Relaxed structures: VMoN2

Films of VMoN2 with (10-10) faces were cut to different thicknesses. Each has the bulk's composition, and bare surfaces. Indices refer to the conventional cell of the ordered crystal (P63/mmc). The in-plane lattice was held at the bulk's, and all atoms relaxed.

The (10-10) surface of VMoN2 (P63/mmc), 4.8 Å film, relaxed in PBE:
16
Lattice="2.7937 0 0 0 11.0334 0 0 0 17.0305" pbc="T T F"
N 0 1.421 6.621
N 0 4.096 6.621
V 1.397 2.758 7.202
Mo 1.397 0.111 7.383
Mo 1.397 5.406 7.383
V 1.397 8.275 7.507
N 0 6.937 7.958
N 0 9.613 7.958
N 1.397 1.42 9.073
N 1.397 4.097 9.073
V 0 2.758 9.524
Mo 0 5.628 9.648
Mo 0 10.923 9.648
V 0 8.275 9.828
N 1.397 6.938 10.409
N 1.397 9.613 10.409

The (10-10) surface of VMoN2 (P63/mmc), 7.3 Å film, relaxed in PBE:
24
Lattice="2.7937 0 0 0 11.0334 0 0 0 19.4489" pbc="T T F"
N 0 1.413 6.609
N 0 4.104 6.609
V 1.397 2.758 7.241
Mo 1.397 0.098 7.343
Mo 1.397 5.418 7.343
V 1.397 8.275 7.486
N 0 6.98 8.058
N 0 9.57 8.058
N 1.397 1.473 8.91
N 1.397 4.044 8.91
Mo 0 0 9.724
V 0 2.758 9.712
Mo 0 5.517 9.724
V 0 8.275 9.736
N 1.397 6.989 10.539
N 1.397 9.561 10.539
N 0 1.464 11.391
N 0 4.053 11.391
V 1.397 2.758 11.963
Mo 1.397 5.615 12.105
Mo 1.397 10.935 12.105
V 1.397 8.275 12.208
N 0 6.929 12.84
N 0 9.621 12.84

The (10-10) surface of VMoN2 (P63/mmc), 9.7 Å film, relaxed in PBE:
32
Lattice="2.7937 0 0 0 11.0334 0 0 0 21.8672" pbc="T T F"
N 0 1.411 6.619
N 0 4.106 6.619
V 1.397 2.758 7.254
Mo 1.397 0.099 7.353
Mo 1.397 5.417 7.353
V 1.397 8.275 7.453
N 0 6.989 8.058
N 0 9.561 8.058
N 1.397 1.474 8.917
N 1.397 4.043 8.917
V 0 2.758 9.724
Mo 0 5.524 9.671
V 0 8.275 9.742
Mo 0 11.026 9.671
N 1.397 6.974 10.539
N 1.397 9.576 10.539
N 0 1.458 11.328
N 0 4.059 11.328
V 1.397 2.758 12.125
V 1.397 8.275 12.143
Mo 1.397 0.007 12.196
Mo 1.397 5.509 12.196
N 0 6.99 12.95
N 0 9.56 12.95
N 1.397 1.472 13.809
N 1.397 4.045 13.809
V 0 2.758 14.414
Mo 0 5.616 14.515
Mo 0 10.934 14.515
V 0 8.275 14.614
N 1.397 6.928 15.248
N 1.397 9.622 15.248

The (10-10) surface of VMoN2 (P63/mmc), 12.1 Å film, relaxed in PBE:
40
Lattice="2.7937 0 0 0 11.0334 0 0 0 24.2855" pbc="T T F"
N 0 1.407 6.618
N 0 4.11 6.618
Mo 1.397 0.097 7.348
V 1.397 2.758 7.26
Mo 1.397 5.42 7.348
V 1.397 8.275 7.454
N 0 6.985 8.053
N 0 9.565 8.053
N 1.397 1.479 8.915
N 1.397 4.038 8.915
V 0 2.758 9.731
Mo 0 5.526 9.696
V 0 8.275 9.735
Mo 0 11.024 9.696
N 1.397 6.985 10.534
N 1.397 9.566 10.534
N 0 1.464 11.332
N 0 4.053 11.332
Mo 1.397 0 12.143
V 1.397 2.758 12.135
Mo 1.397 5.517 12.143
V 1.397 8.275 12.151
N 0 6.981 12.953
N 0 9.569 12.953
N 1.397 1.468 13.751
N 1.397 4.049 13.751
Mo 0 0.009 14.589
V 0 2.758 14.551
Mo 0 5.508 14.589
V 0 8.275 14.555
N 1.397 6.996 15.371
N 1.397 9.554 15.371
N 0 1.468 16.233
N 0 4.048 16.233
V 1.397 2.758 16.831
Mo 1.397 5.613 16.937
Mo 1.397 10.937 16.937
V 1.397 8.275 17.025
N 0 6.923 17.667
N 0 9.627 17.667
